Computed properties of Co2NiB3 (Cmcm)

Co2NiB3 was built from Fe2NiB3 (Cmcm; itself made from FeB by substitution) by replacing Fe by Co.

How was it computed?
The DFT code relaxed the cell in PBE, with the DFT code's soft PAW datasets, plane waves to 420 eV, Gaussian smearing of 0.1 eV. A copy was also relaxed with the machine-learned potential PET-OMat-S.

Computing times, on virtual CPUs of a shared Intel Xeon (Granite Rapids) server
Method | k-points | One run
PBE | 11×11×3 | 1.7 min on 1 CPU
PET-OMat-S | n/a | under 1 s on 1 CPU
One run is the wall time to compute the 12-atom cell from scratch, at fixed geometry with those k-points, plus any analysis of its bands, orbitals and charges, which differs between methods.

The density of states is a broadened average over interpolated bands, and can be 20% or more from the value at the Fermi level itself. The properties listed below are for a state with no moment on Co or Ni.

Where are the atoms?
The crystal is orthorhombic (Cmcm). Its primitive cell in extended XYZ format, in Å:
12
Lattice="2.8366 2.6733 0 -3.8977 0.035 0 0 0 9.0061" pbc="T T T"
B -0.045 1.544 8.276
B -0.995 1.172 6.755
B -0.066 1.536 2.252
B -1.016 1.164 0.73
B -0.045 1.544 5.233
B -1.016 1.164 3.773
Co 1.894 2.304 8.241
Co -2.955 0.404 0.765
Co 1.894 2.304 5.268
Co -2.955 0.404 3.738
Ni -2.914 0.42 6.755
Ni 1.853 2.288 2.252

What does the calculation predict?
Property | PBE | PET-OMat-S
Formation energy (eV/atom) | −0.330 | −0.321
Volume per atom (Å³) | 7.89 | 7.87
Bulk modulus (GPa) | n/a | 278
Density of states within 0.4 eV of E_F (states/eV per atom) | 0.49 | n/a

It has no band gap in PBE, and the states at the Fermi level are mainly Co d.

What is known of its stability?
At 0 K, PET-OMat-S finds no imaginary vibration in a supercell of 48 atoms.